Relaxed structures: Ta2Nb2CN3

Hydrostatic pressure was applied to Ta2Nb2CN3. The atoms and the lattice relaxed at each pressure.

Ta2Nb2CN3 (P4/mmm), unstable to distortion according to a learned potential, relaxed in PBE (VASP):
{"group": "P4/mmm", "cell": {"a": 4.437, "c": 4.431}, "sites": [["C", "1b", 0, 0, 0.5], ["N", "1d", 0.5, 0.5, 0.5], ["N", "2f", 0, 0.5, 0], ["Nb", "1a", 0, 0, 0], ["Nb", "1c", 0.5, 0.5, 0], ["Ta", "2e", 0, 0.5, 0.5]]}

Ta2Nb2CN3 (P4/mmm), at 2 GPa, relaxed in r2SCAN (VASP):
{"group": "P4/mmm", "cell": {"a": 4.417, "c": 4.413}, "sites": [["C", "1b", 0, 0, 0.5], ["N", "1d", 0.5, 0.5, 0.5], ["N", "2f", 0, 0.5, 0], ["Nb", "1a", 0, 0, 0], ["Nb", "1c", 0.5, 0.5, 0], ["Ta", "2e", 0, 0.5, 0.5]]}

Ta2Nb2CN3 (P4/mmm), at 2 GPa, relaxed in PBE (VASP):
{"group": "P4/mmm", "cell": {"a": 4.427, "c": 4.422}, "sites": [["C", "1b", 0, 0, 0.5], ["N", "1d", 0.5, 0.5, 0.5], ["N", "2f", 0, 0.5, 0], ["Nb", "1a", 0, 0, 0], ["Nb", "1c", 0.5, 0.5, 0], ["Ta", "2e", 0, 0.5, 0.5]]}

Ta2Nb2CN3 (P4/mmm), at 4 GPa, relaxed in r2SCAN (VASP):
{"group": "P4/mmm", "cell": {"a": 4.408, "c": 4.404}, "sites": [["C", "1b", 0, 0, 0.5], ["N", "1d", 0.5, 0.5, 0.5], ["N", "2f", 0, 0.5, 0], ["Nb", "1a", 0, 0, 0], ["Nb", "1c", 0.5, 0.5, 0], ["Ta", "2e", 0, 0.5, 0.5]]}

Ta2Nb2CN3 (P4/mmm), at 4 GPa, relaxed in PBE (VASP):
{"group": "P4/mmm", "cell": {"a": 4.418, "c": 4.413}, "sites": [["C", "1b", 0, 0, 0.5], ["N", "1d", 0.5, 0.5, 0.5], ["N", "2f", 0, 0.5, 0], ["Nb", "1a", 0, 0, 0], ["Nb", "1c", 0.5, 0.5, 0], ["Ta", "2e", 0, 0.5, 0.5]]}

Ta2Nb2CN3 (P4/mmm), at 6 GPa, relaxed in r2SCAN (VASP):
{"group": "P4/mmm", "cell": {"a": 4.4, "c": 4.396}, "sites": [["C", "1b", 0, 0, 0.5], ["N", "1d", 0.5, 0.5, 0.5], ["N", "2f", 0, 0.5, 0], ["Nb", "1a", 0, 0, 0], ["Nb", "1c", 0.5, 0.5, 0], ["Ta", "2e", 0, 0.5, 0.5]]}

Ta2Nb2CN3 (P4/mmm), at 6 GPa, relaxed in PBE (VASP):
{"group": "P4/mmm", "cell": {"a": 4.41, "c": 4.405}, "sites": [["C", "1b", 0, 0, 0.5], ["N", "1d", 0.5, 0.5, 0.5], ["N", "2f", 0, 0.5, 0], ["Nb", "1a", 0, 0, 0], ["Nb", "1c", 0.5, 0.5, 0], ["Ta", "2e", 0, 0.5, 0.5]]}

Ta2Nb2CN3 (P4/mmm), at 8 GPa, relaxed in r2SCAN (VASP):
{"group": "P4/mmm", "cell": {"a": 4.392, "c": 4.388}, "sites": [["C", "1b", 0, 0, 0.5], ["N", "1d", 0.5, 0.5, 0.5], ["N", "2f", 0, 0.5, 0], ["Nb", "1a", 0, 0, 0], ["Nb", "1c", 0.5, 0.5, 0], ["Ta", "2e", 0, 0.5, 0.5]]}
